Relaxed structures: MgV2O4

In MgV2O4, the spins of the V atoms were started parallel, alternating in sign from one plane of V to the next, or absent. Indices refer to the conventional cell of the ordered crystal (Cmcm). The atoms, the lattice and the sizes of the moments relaxed in each state.

MgV2O4 (Cmcm), spins ferromagnetic, relaxed in r2SCAN:
{"group": "Cmcm", "cell": {"a": 2.831, "b": 9.597, "c": 9.848}, "sites": [["Mg", "4c", 0, 0.1168, 0.75], ["O", "4a", 0, 0, 0], ["O", "4c", 0, 0.4621, 0.75], ["O", "8f", 0, 0.2732, 0.1157], ["V", "8f", 0, 0.3683, 0.5745]]}

MgV2O4 (Cmcm), spins ferromagnetic, relaxed in PBEsol:
{"group": "Cmcm", "cell": {"a": 2.794, "b": 9.494, "c": 9.773}, "sites": [["Mg", "4c", 0, 0.1166, 0.75], ["O", "4a", 0, 0, 0], ["O", "4c", 0, 0.4584, 0.75], ["O", "8f", 0, 0.2754, 0.1166], ["V", "8f", 0, 0.369, 0.5715]]}

MgV2O4 (Cmcm), spins alternating (010) planes, relaxed in r2SCAN:
{"group": "Cmcm", "cell": {"a": 2.825, "b": 9.534, "c": 9.838}, "sites": [["Mg", "4c", 0, 0.3827, 0.75], ["O", "4b", 0, 0.5, 0], ["O", "4c", 0, 0.0377, 0.75], ["O", "8f", 0, 0.227, 0.1163], ["V", "8f", 0, 0.1305, 0.5724]]}

MgV2O4 (Cmcm), spins alternating (010) planes, relaxed in PBEsol:
{"group": "Cmcm", "cell": {"a": 2.828, "b": 9.346, "c": 9.796}, "sites": [["Mg", "4c", 0, 0.3817, 0.75], ["O", "4b", 0, 0.5, 0], ["O", "4c", 0, 0.0405, 0.75], ["O", "8f", 0, 0.2269, 0.1165], ["V", "8f", 0, 0.1284, 0.5693]]}

MgV2O4 (Cmcm), no spin, relaxed in r2SCAN:
{"group": "Cmcm", "cell": {"a": 2.728, "b": 9.449, "c": 9.802}, "sites": [["Mg", "4c", 0, 0.1035, 0.75], ["O", "4a", 0, 0, 0], ["O", "4c", 0, 0.4463, 0.75], ["O", "8f", 0, 0.2849, 0.1222], ["V", "8f", 0, 0.3575, 0.5675]]}

MgV2O4 (Cmcm), no spin, relaxed in PBEsol:
{"group": "Cmcm", "cell": {"a": 2.719, "b": 9.306, "c": 9.826}, "sites": [["Mg", "4c", 0, 0.0989, 0.75], ["O", "4a", 0, 0, 0], ["O", "4c", 0, 0.4405, 0.75], ["O", "8f", 0, 0.2869, 0.1249], ["V", "8f", 0, 0.3534, 0.5652]]}
